Relaxed structures: KYAg8

Biaxial strain was applied to KYAg8 in the (001) plane. Positive strain is tensile. Indices refer to the conventional cell of the ordered crystal (C2/m). The atoms and the rest of the lattice relaxed, so that the only stress is the imposed one.

KYAg8 (C2/m), relaxed in PBE:
{"group": "C2/m", "cell": {"a": 13.724, "b": 4.525, "c": 7.672, "beta": 107.19}, "sites": [["Ag", "4i", 0.0943, 0.5, 0.3367], ["Ag", "4i", 0.1177, 0.5, 0.767], ["Ag", "4i", 0.2179, 0, 0.3795], ["Ag", "4i", 0.2494, 0.5, 0.1402], ["K", "2a", 0, 0, 0], ["Y", "2c", 0, 0, 0.5]]}

KYAg8 (C2/m), -1.5% biaxial strain in the (001) plane, relaxed in PBE:
{"group": "C2/m", "cell": {"a": 13.521, "b": 4.456, "c": 7.938, "beta": 107.45}, "sites": [["Ag", "4i", 0.0952, 0.5, 0.3337], ["Ag", "4i", 0.117, 0.5, 0.7708], ["Ag", "4i", 0.2218, 0, 0.3774], ["Ag", "4i", 0.247, 0.5, 0.1342], ["K", "2a", 0, 0, 0], ["Y", "2c", 0, 0, 0.5]]}

KYAg8 (C2/m), -3% biaxial strain in the (001) plane, relaxed in PBE:
{"group": "C2/m", "cell": {"a": 13.315, "b": 4.388, "c": 8.167, "beta": 107.32}, "sites": [["Ag", "4i", 0.0965, 0.5, 0.3298], ["Ag", "4i", 0.1161, 0.5, 0.7759], ["Ag", "4i", 0.2266, 0, 0.3773], ["Ag", "4i", 0.2452, 0.5, 0.1289], ["K", "2a", 0, 0, 0], ["Y", "2c", 0, 0, 0.5]]}

KYAg8 (C2/m), -4.5% biaxial strain in the (001) plane, relaxed in PBE:
{"group": "C2/m", "cell": {"a": 13.111, "b": 4.32, "c": 8.403, "beta": 107.14}, "sites": [["Ag", "4i", 0.098, 0.5, 0.3262], ["Ag", "4i", 0.1153, 0.5, 0.7812], ["Ag", "4i", 0.2325, 0, 0.3791], ["Ag", "4i", 0.2432, 0.5, 0.1244], ["K", "2a", 0, 0, 0], ["Y", "2c", 0, 0, 0.5]]}

KYAg8 (C2/m), -4.5% biaxial strain in the (001) plane, other dimensions held, relaxed in PBE:
{"group": "C2/m", "cell": {"a": 13.11, "b": 4.32, "c": 7.643, "beta": 106.43}, "sites": [["Ag", "4i", 0.0964, 0.5, 0.3254], ["Ag", "4i", 0.1136, 0.5, 0.7779], ["Ag", "4i", 0.2248, 0, 0.3756], ["Ag", "4i", 0.2496, 0.5, 0.1315], ["K", "2a", 0, 0, 0], ["Y", "2c", 0, 0, 0.5]]}
